Computed properties of Hf2PtS6 (P-3m1)

The starting structure is that of HfS2 (P-3m1), with 1/3 of the Hf replaced by Pt in one ordered arrangement.

The geometry is from r2SCAN+D3(BJ) (VASP, 450 eV cutoff) under symmetry constraints. Values from the hybrid HSE06+D3(BJ) (VASP) and rev-vdW-DF2 (VASP) follow a separate relaxation.

Computing times, on virtual CPUs of a shared Intel Xeon server
Method | k-points | One run
r2SCAN+D3(BJ) (VASP) | 10×10×2 | 3.3 min on 1 CPU
rev-vdW-DF2 (VASP) | 10×10×2 | 2.5 min on 1 CPU
r2SCAN+rVV10 (VASP) | 10×10×2 | 8.7 min on 1 CPU
DD-RSH-CAM (VASP) | 6×6×1 | 3.5 min on 12 CPUs
HSE06+D3(BJ) (VASP) | 5×5×1 | 2.1 min on 16 CPUs
RPA@r2SCAN (VASP) | n/a | 97 min on 16 CPUs
One run is the wall time to compute the 9-atom cell from scratch, at fixed geometry with those k-points, plus any analysis of its bands, orbitals and charges, which differs between methods. One run of DD-RSH-CAM (VASP) leaves out the run for its permittivity. Semilocal runs correct the energies, forces and stresses of HSE06+D3(BJ) (VASP) for a coarse k-mesh, and a single run's time leaves them out. The RPA's time for a cell covers about twenty starts of its program, on the primitive cell and several k-meshes, which count as one run.

Spin-orbit coupling is left out of the properties listed below, though the crystal holds Pt. The formation energy's elemental references include the S8 molecule. HSE06+D3(BJ) (VASP): In tests on layered crystals, this functional made a layer's own lattice about 1% too small, and put the layers about 3% too close. The HSE06+D3(BJ) k-mesh is coarse, which can put its gap about 0.05 eV off.

{"space_group": "P-3m1 (No. 164)", "abc_angstrom": [3.59, 3.59, 16.95], "angles": [90, 90, 120], "sites": [["S", "2d", 0.6667, 0.3333, 0.241], ["S", "2d", 0.3333, 0.6667, 0.071], ["S", "2d", 0.3333, 0.6667, 0.4118], ["Hf", "2c", 0, 0, 0.3264], ["Pt", "1a", 0, 0, 0]]}

Property | r2SCAN+D3(BJ) | HSE06+D3(BJ) | rev-vdW-DF2
Band gap (eV) | 1.03 | 1.12 | 0.64
Formation energy (eV/atom) | −1.429 | −1.415 | −1.311
Volume per atom (Å³) | 21.02 | 19.75 | 20.88
Bulk modulus (GPa) | 44 | n/a | 42
Harmonic-mean electron mass (m_e) | 0.591 | 0.534 | n/a
Harmonic-mean hole mass (m_e) | 0.97 | 0.74 | n/a

In r2SCAN+D3(BJ) the gap is indirect; the valence edge is mainly S p; the conduction edge is mainly Hf d. The hybrid DD-RSH-CAM in the program VASP disagrees on the band gap, giving 1.42 eV.

At 0 K, the machine-learned potential PET-OMat-S+D3(BJ) finds no imaginary vibration in a supercell of 36 atoms. The RPA's numerical error is about 5 meV per atom in a crystal with a clear gap and 15 in one without, or at times three times that, so it doesn't resolve smaller differences. In RPA@r2SCAN (VASP), at the r2SCAN+D3(BJ) geometry, this crystal's formation energy from the elements is −1.384 eV/atom.